Relaxed structures: GaAlAsSb

Films of GaAlAsSb with (11-20) faces were cut to different thicknesses. Each has the bulk's composition, and bare surfaces. Indices refer to the conventional cell of the ordered crystal (P3m1). The in-plane lattice was held at the bulk's, and all atoms relaxed.

The (11-20) surface of GaAlAsSb (P3m1), 4.2 Å film, relaxed in PBEsol (VASP):
8
Lattice="6.8856 0 0 0 7.2267 0 0 0 15.09" pbc="T T F"
Sb 2.45 6.141 6.08
As 5.888 1.107 6.451
Ga 0.087 6.296 7.196
Al 3.639 0.91 7.322
Al 3.639 4.523 7.768
Ga 0.087 2.683 7.894
As 5.888 4.72 8.639
Sb 2.45 2.527 9.01
